Relaxed structures: RuO2

In RuO2, one Ru atom in 8 was replaced by Ge, As or Pd. All runs used one cell of 24 atoms, in which the atoms and the lattice relaxed.

RuO2 (P42/mnm), relaxed in r2SCAN+D3(BJ)-ATM:
{"group": "P4_2/mnm", "cell": {"a": 4.473, "c": 3.105}, "sites": [["O", "4g", 0.1946, 0.1946, 0.5], ["Ru", "2a", 0, 0, 0]]}

Ge substituting for Ru in RuO2 (P42/mnm), 1 in 8, relaxed in r2SCAN:
{"group": "Immm", "cell": {"a": 6.317, "b": 6.326, "c": 12.352}, "sites": [["Ge", "2a", 0, 0, 0], ["O", "4e", 0.2008, 0.5, 0.5], ["O", "4f", 0.1964, 0.5, 0], ["O", "8l", 0, 0.1926, 0.1207], ["O", "8l", 0, 0.1947, 0.374], ["O", "8m", 0.1939, 0.5, 0.2498], ["Ru", "2c", 0, 0, 0.5], ["Ru", "4i", 0, 0, 0.247], ["Ru", "4j", 0, 0.5, 0.1242], ["Ru", "4j", 0, 0.5, 0.3742]]}

Ge substituting for Ru in RuO2 (P42/mnm), 1 in 8, relaxed in PBEsol:
{"group": "Immm", "cell": {"a": 6.306, "b": 6.312, "c": 12.304}, "sites": [["Ge", "2a", 0, 0, 0], ["O", "4e", 0.199, 0.5, 0.5], ["O", "4f", 0.1965, 0.5, 0], ["O", "8l", 0, 0.1929, 0.1221], ["O", "8l", 0, 0.1941, 0.374], ["O", "8m", 0.1923, 0.5, 0.25], ["Ru", "2c", 0, 0, 0.5], ["Ru", "4i", 0, 0, 0.2477], ["Ru", "4j", 0, 0.5, 0.1239], ["Ru", "4j", 0, 0.5, 0.3746]]}

Ge substituting for Ru in RuO2 (P42/mnm), 1 in 8, relaxed in r2SCAN+D3(BJ)-ATM:
{"group": "Immm", "cell": {"a": 6.309, "b": 6.317, "c": 12.337}, "sites": [["Ge", "2a", 0, 0, 0], ["O", "4e", 0.201, 0.5, 0.5], ["O", "4f", 0.1965, 0.5, 0], ["O", "8l", 0, 0.1926, 0.1207], ["O", "8l", 0, 0.1947, 0.374], ["O", "8m", 0.1939, 0.5, 0.2498], ["Ru", "2c", 0, 0, 0.5], ["Ru", "4i", 0, 0, 0.247], ["Ru", "4j", 0, 0.5, 0.1241], ["Ru", "4j", 0, 0.5, 0.3742]]}

Ge substituting for Ru in RuO2 (P42/mnm), 1 in 8, relaxed in HSE06:
{"group": "Immm", "cell": {"a": 6.277, "b": 6.282, "c": 12.304}, "sites": [["Ge", "2a", 0, 0, 0], ["O", "4g", 0, 0.298, 0], ["O", "4h", 0, 0.3015, 0.5], ["O", "8l", 0, 0.304, 0.2497], ["O", "8m", 0.1949, 0, 0.1215], ["O", "8m", 0.1965, 0, 0.3743], ["Ru", "2c", 0, 0, 0.5], ["Ru", "4i", 0, 0, 0.2476], ["Ru", "4j", 0, 0.5, 0.1259], ["Ru", "4j", 0, 0.5, 0.3753]]}

As substituting for Ru in RuO2 (P42/mnm), 1 in 8, relaxed in r2SCAN:
{"group": "Immm", "cell": {"a": 6.311, "b": 6.334, "c": 12.347}, "sites": [["As", "2a", 0, 0, 0], ["O", "4e", 0.2061, 0.5, 0.5], ["O", "4f", 0.1962, 0.5, 0], ["O", "8l", 0, 0.1897, 0.119], ["O", "8l", 0, 0.1945, 0.3741], ["O", "8m", 0.1941, 0.5, 0.2491], ["Ru", "2c", 0, 0, 0.5], ["Ru", "4i", 0, 0, 0.2473], ["Ru", "4j", 0, 0.5, 0.1229], ["Ru", "4j", 0, 0.5, 0.3723]]}

As substituting for Ru in RuO2 (P42/mnm), 1 in 8, relaxed in PBEsol:
{"group": "Immm", "cell": {"a": 6.301, "b": 6.317, "c": 12.325}, "sites": [["As", "2a", 0, 0, 0], ["O", "4e", 0.2007, 0.5, 0.5], ["O", "4f", 0.1954, 0.5, 0], ["O", "8l", 0, 0.1911, 0.1221], ["O", "8l", 0, 0.1937, 0.3745], ["O", "8m", 0.1932, 0.5, 0.2493], ["Ru", "2c", 0, 0, 0.5], ["Ru", "4i", 0, 0, 0.248], ["Ru", "4j", 0, 0.5, 0.1232], ["Ru", "4j", 0, 0.5, 0.3726]]}

As substituting for Ru in RuO2 (P42/mnm), 1 in 8, relaxed in r2SCAN+D3(BJ)-ATM:
{"group": "Immm", "cell": {"a": 6.302, "b": 6.326, "c": 12.331}, "sites": [["As", "2a", 0, 0, 0], ["O", "4e", 0.2063, 0.5, 0.5], ["O", "4f", 0.1963, 0.5, 0], ["O", "8l", 0, 0.1897, 0.1189], ["O", "8l", 0, 0.1945, 0.3741], ["O", "8m", 0.1941, 0.5, 0.2491], ["Ru", "2c", 0, 0, 0.5], ["Ru", "4i", 0, 0, 0.2473], ["Ru", "4j", 0, 0.5, 0.1228], ["Ru", "4j", 0, 0.5, 0.3723]]}

As substituting for Ru in RuO2 (P42/mnm), 1 in 8, relaxed in HSE06:
{"group": "Immm", "cell": {"a": 6.276, "b": 6.291, "c": 12.271}, "sites": [["As", "2a", 0, 0, 0], ["O", "4e", 0.2095, 0.5, 0.5], ["O", "4f", 0.1977, 0.5, 0], ["O", "8l", 0, 0.1907, 0.1188], ["O", "8l", 0, 0.1961, 0.374], ["O", "8m", 0.1965, 0.5, 0.2494], ["Ru", "2c", 0, 0, 0.5], ["Ru", "4i", 0, 0, 0.2476], ["Ru", "4j", 0, 0.5, 0.1228], ["Ru", "4j", 0, 0.5, 0.3723]]}

Pd substituting for Ru in RuO2 (P42/mnm), 1 in 8, relaxed in r2SCAN:
{"group": "Immm", "cell": {"a": 6.343, "b": 6.366, "c": 12.427}, "sites": [["O", "4g", 0, 0.315, 0], ["O", "4h", 0, 0.3039, 0.5], ["O", "8l", 0, 0.3041, 0.2492], ["O", "8m", 0.1937, 0, 0.3746], ["O", "8m", 0.2012, 0, 0.1296], ["Pd", "2a", 0, 0, 0], ["Ru", "2c", 0, 0, 0.5], ["Ru", "4i", 0, 0, 0.2498], ["Ru", "4j", 0, 0.5, 0.1255], ["Ru", "4j", 0, 0.5, 0.3754]]}

Pd substituting for Ru in RuO2 (P42/mnm), 1 in 8, relaxed in PBEsol:
{"group": "Immm", "cell": {"a": 6.327, "b": 6.349, "c": 12.371}, "sites": [["O", "4g", 0, 0.3162, 0], ["O", "4h", 0, 0.3049, 0.5], ["O", "8l", 0, 0.3043, 0.2491], ["O", "8m", 0.1928, 0, 0.3748], ["O", "8m", 0.2015, 0, 0.1306], ["Pd", "2a", 0, 0, 0], ["Ru", "2c", 0, 0, 0.5], ["Ru", "4i", 0, 0, 0.2498], ["Ru", "4j", 0, 0.5, 0.1257], ["Ru", "4j", 0, 0.5, 0.3751]]}

Pd substituting for Ru in RuO2 (P42/mnm), 1 in 8, relaxed in r2SCAN+D3(BJ)-ATM:
{"group": "Immm", "cell": {"a": 6.334, "b": 6.357, "c": 12.414}, "sites": [["O", "4g", 0, 0.315, 0], ["O", "4h", 0, 0.304, 0.5], ["O", "8l", 0, 0.3041, 0.2492], ["O", "8m", 0.1937, 0, 0.3746], ["O", "8m", 0.201, 0, 0.1295], ["Pd", "2a", 0, 0, 0], ["Ru", "2c", 0, 0, 0.5], ["Ru", "4i", 0, 0, 0.2498], ["Ru", "4j", 0, 0.5, 0.1255], ["Ru", "4j", 0, 0.5, 0.3755]]}

Pd substituting for Ru in RuO2 (P42/mnm), 1 in 8, relaxed in HSE06:
{"group": "Immm", "cell": {"a": 6.289, "b": 6.316, "c": 12.363}, "sites": [["O", "4g", 0, 0.3121, 0], ["O", "4h", 0, 0.3013, 0.5], ["O", "8l", 0, 0.3037, 0.2495], ["O", "8m", 0.1959, 0, 0.3744], ["O", "8m", 0.1998, 0, 0.1264], ["Pd", "2a", 0, 0, 0], ["Ru", "2c", 0, 0, 0.5], ["Ru", "4i", 0, 0, 0.2497], ["Ru", "4j", 0, 0.5, 0.1258], ["Ru", "4j", 0, 0.5, 0.3757]]}
